Relaxed structures: RuPtO4

In RuPtO4, one O atom in 16 (next to 1 Pt and 2 Ru) was replaced by N, F or Cl. All runs used one cell of 24 atoms, in which the atoms and the lattice relaxed.

N substituting for O (next to 1 Pt and 2 Ru) in RuPtO4 (Cmmm), 1 in 16, relaxed in PBEsol (VASP):
{"group": "Imm2", "cell": {"a": 6.374, "b": 12.495, "c": 6.381}, "sites": [["N", "2b", 0, 0.5, 0.6858], ["O", "2a", 0, 0, 0.312], ["O", "2a", 0, 0, 0.6889], ["O", "2b", 0, 0.5, 0.3152], ["O", "4d", 0, 0.2485, 0.312], ["O", "4d", 0, 0.2518, 0.6904], ["O", "8e", 0.1954, 0.1248, 0.9944], ["O", "8e", 0.1972, 0.3745, 0.9996], ["Pt", "2a", 0, 0, 0.0001], ["Pt", "2b", 0, 0.5, 0.9922], ["Pt", "4d", 0, 0.2496, 0.0015], ["Ru", "4d", 0, 0.1256, 0.5015], ["Ru", "4d", 0, 0.3784, 0.5094]]}

F substituting for O (next to 1 Pt and 2 Ru) in RuPtO4 (Cmmm), 1 in 16, relaxed in PBEsol (VASP):
{"group": "Imm2", "cell": {"a": 6.355, "b": 12.6, "c": 6.421}, "sites": [["F", "2b", 0, 0.5, 0.3054], ["O", "2a", 0, 0, 0.3127], ["O", "2a", 0, 0, 0.69], ["O", "2b", 0, 0.5, 0.6826], ["O", "4d", 0, 0.2481, 0.3152], ["O", "4d", 0, 0.2486, 0.693], ["O", "8e", 0.1966, 0.3757, 0.9988], ["O", "8e", 0.1976, 0.1257, 0.9955], ["Pt", "2a", 0, 0, 0.0013], ["Pt", "2b", 0, 0.5, 0.9841], ["Pt", "4d", 0, 0.2502, 0.0035], ["Ru", "4d", 0, 0.1239, 0.502], ["Ru", "4d", 0, 0.3701, 0.5096]]}

Cl substituting for O (next to 1 Pt and 2 Ru) in RuPtO4 (Cmmm), 1 in 16, relaxed in PBEsol (VASP):
{"group": "Imm2", "cell": {"a": 6.342, "b": 12.749, "c": 6.544}, "sites": [["Cl", "2b", 0, 0.5, 0.7008], ["O", "2a", 0, 0, 0.3073], ["O", "2a", 0, 0, 0.6856], ["O", "2b", 0, 0.5, 0.3256], ["O", "4d", 0, 0.2432, 0.3016], ["O", "4d", 0, 0.2472, 0.6819], ["O", "8e", 0.1958, 0.1276, 0.9898], ["O", "8e", 0.1976, 0.3746, 0.0174], ["Pt", "2a", 0, 0, 0.994], ["Pt", "2b", 0, 0.5, 0.0332], ["Pt", "4d", 0, 0.25, 0.9942], ["Ru", "4d", 0, 0.1223, 0.4962], ["Ru", "4d", 0, 0.3651, 0.4885]]}
